Relaxed structures: ZrCu2In

Hydrostatic pressure was applied to ZrCu2In. The atoms and the lattice relaxed at each pressure.

ZrCu2In (Fm-3m), relaxed in TPSS (VASP):
{"group": "Fm-3m", "cell": {"a": 6.379}, "sites": [["Cu", "8c", 0.25, 0.25, 0.25], ["In", "4b", 0, 0, 0.5], ["Zr", "4a", 0, 0, 0]]}

ZrCu2In (Fm-3m), relaxed in WC (SIESTA):
{"group": "Fm-3m", "cell": {"a": 6.355}, "sites": [["Cu", "8c", 0.25, 0.25, 0.25], ["In", "4b", 0, 0, 0.5], ["Zr", "4a", 0, 0, 0]]}

ZrCu2In (Fm-3m), at 2 GPa, relaxed in PBEsol (VASP):
{"group": "Fm-3m", "cell": {"a": 6.315}, "sites": [["Cu", "8c", 0.25, 0.25, 0.25], ["In", "4b", 0, 0, 0.5], ["Zr", "4a", 0, 0, 0]]}

ZrCu2In (Fm-3m), at 2 GPa, relaxed in LDA (GPAW):
{"group": "Fm-3m", "cell": {"a": 6.241}, "sites": [["Cu", "8c", 0.25, 0.25, 0.25], ["In", "4b", 0, 0, 0.5], ["Zr", "4a", 0, 0, 0]]}

ZrCu2In (Fm-3m), at 4 GPa, relaxed in PBEsol (VASP):
{"group": "Fm-3m", "cell": {"a": 6.287}, "sites": [["Cu", "8c", 0.25, 0.25, 0.25], ["In", "4b", 0, 0, 0.5], ["Zr", "4a", 0, 0, 0]]}

ZrCu2In (Fm-3m), at 4 GPa, relaxed in LDA (GPAW):
{"group": "Fm-3m", "cell": {"a": 6.215}, "sites": [["Cu", "8c", 0.25, 0.25, 0.25], ["In", "4b", 0, 0, 0.5], ["Zr", "4a", 0, 0, 0]]}

ZrCu2In (Fm-3m), at 6 GPa, relaxed in PBEsol (VASP):
{"group": "Fm-3m", "cell": {"a": 6.26}, "sites": [["Cu", "8c", 0.25, 0.25, 0.25], ["In", "4b", 0, 0, 0.5], ["Zr", "4a", 0, 0, 0]]}

ZrCu2In (Fm-3m), at 6 GPa, relaxed in LDA (GPAW):
{"group": "Fm-3m", "cell": {"a": 6.19}, "sites": [["Cu", "8c", 0.25, 0.25, 0.25], ["In", "4b", 0, 0, 0.5], ["Zr", "4a", 0, 0, 0]]}

ZrCu2In (Fm-3m), at 8 GPa, relaxed in PBEsol (VASP):
{"group": "Fm-3m", "cell": {"a": 6.234}, "sites": [["Cu", "8c", 0.25, 0.25, 0.25], ["In", "4b", 0, 0, 0.5], ["Zr", "4a", 0, 0, 0]]}

ZrCu2In (Fm-3m), at 8 GPa, relaxed in LDA (GPAW):
{"group": "Fm-3m", "cell": {"a": 6.167}, "sites": [["Cu", "8c", 0.25, 0.25, 0.25], ["In", "4b", 0, 0, 0.5], ["Zr", "4a", 0, 0, 0]]}

ZrCu2In (Fm-3m), at 8 GPa, relaxed in TPSS (VASP):
{"group": "Fm-3m", "cell": {"a": 6.264}, "sites": [["Cu", "8c", 0.25, 0.25, 0.25], ["In", "4b", 0, 0, 0.5], ["Zr", "4a", 0, 0, 0]]}

ZrCu2In (Fm-3m), at 8 GPa, relaxed in WC (SIESTA):
{"group": "Fm-3m", "cell": {"a": 6.245}, "sites": [["Cu", "8c", 0.25, 0.25, 0.25], ["In", "4b", 0, 0, 0.5], ["Zr", "4a", 0, 0, 0]]}
